Crystal record: Mn3Sn2Ge3As6 (I-4)

The starting structure is that of Ag3Sn2Ge3P6 (I-43m), with Ag replaced by Mn, and P replaced by As.

VASP relaxed the atoms and the lattice in PBE, with PBE PAW potentials (Mn_pv, Ge_d, As, Sn_d), a 520 eV cutoff, Gaussian smearing of 0.1 eV and 4×4×4 k-points along the computed cell's own vectors. The spins are collinear and spin–orbit coupling is left out, so no moment has an orbital part. An atom's moment is the part within a sphere round it, so the atoms' moments needn't add up to the cell's. In a test, such moments on V to Ni lay typically 0.2 to 0.4 μB from measured ordered moments. In a test, a search of spin orders like the one below ended with antiparallel spins for three in four known antiferromagnets, and with parallel ones for seven in eight ferromagnets.

Computing times, on virtual CPUs of a shared server
Method | k-points | Work | Runs | Total CPU time
PBE (VASP) | 4×4×4 | 1 cell of 28 atoms, relaxed | 11 | 15 h
A total includes any relaxation, mostly from another method's geometry, and further runs for band edges, spin states, other properties or references, whose cells and meshes can differ.

The relaxed crystal lies within 0.1 Å of the higher symmetry I-42m. In a test of crystals so near a higher symmetry, about one in twenty had stopped over 1 meV per atom short of its minimum. The PBE formation energy is against the pure elements, each relaxed by the same method, and has no fitted corrections. In a test on known compounds, such values lay typically 0.05 eV per atom from measured enthalpies, and over 0.18 in one case of ten.

The crystal is tetragonal (I-4). Its 28-atom cell in JSON:
{"lattice_angstrom": [[-5.3372, 5.277, 5.277], [5.3372, -5.277, 5.277], [5.3372, 5.277, -5.277]], "species": ["Mn", "Mn", "Mn", "Mn", "Mn", "Mn", "Ge", "Ge", "Ge", "Ge", "Ge", "Ge", "As", "As", "As", "As", "As", "As", "As", "As", "As", "As", "As", "As", "Sn", "Sn", "Sn", "Sn"], "fractional": [[0.1696, 0.1687, 0.9971], [0.8304, 0.8275, 0.9991], [0.0, 0.1821, 0.1821], [0.0, 0.8179, 0.8179], [0.8284, 0.0009, 0.8313], [0.1716, 0.0029, 0.1725], [0.2521, 0.7496, 0.4987], [0.7479, 0.2466, 0.4975], [0.7491, 0.5025, 0.2504], [0.5, 0.75, 0.25], [0.2509, 0.5013, 0.7534], [0.5, 0.25, 0.75], [0.5346, 0.5353, 0.763], [0.9979, 0.4681, 0.2268], [0.4641, 0.9979, 0.2249], [0.5359, 0.7609, 0.5338], [0.2271, 0.4662, 0.0021], [0.4654, 0.2284, 0.0007], [0.7729, 0.7751, 0.2391], [0.7723, 0.237, 0.7716], [0.7587, 0.5298, 0.5319], [0.2277, 0.9993, 0.4647], [0.0021, 0.2289, 0.4702], [0.2413, 0.7732, 0.7711], [0.3898, 0.3942, 0.3957], [0.6102, 0.0059, 0.0044], [0.0015, 0.9956, 0.6058], [0.9985, 0.6043, 0.9941]]}

Spin moments in μB, in the same order of atoms:
PBE: 3.09 3.09 2.98 −2.98 −3.09 −3.09 0.00 0.00 0.00 0.00 0.00 0.00 −0.01 −0.04 −0.01 −0.01 0.01 −0.01 0.01 0.01 0.04 0.01 −0.04 0.04 0.00 0.00 0.00 0.00

Property | Method and value
Net spin moment of the 28-atom cell | PBE gives 0.00 μB
Formation energy | PBE gives 0.065 eV/atom
Volume | PBE gives 21.23 Å³ per atom

In PBE the state given has antiparallel spins that cancel, and no gap or one of under 0.1 eV. Its spins started with sizes of 4 μB on Mn. The crystal was first relaxed from a start with parallel spins, and two other patterns of signs were then tried at that geometry. The lower lay 79 meV per atom of Mn below the first state, so it was relaxed in its turn and is the one given. The first had parallel spins, with a net moment of 16.81 μB for this cell. An order that wasn't tried may lie lower. The relaxation kept the symmetry of the atoms and their starting spins. Any distortions of under 0.02 Å were then averaged out. The crystal started in the space group I-43m and ended in I-4. That change may belong to this one state at 0 K, and need not be seen in a sample.

As the formation energy is positive, the crystal is unstable against its elements in this method.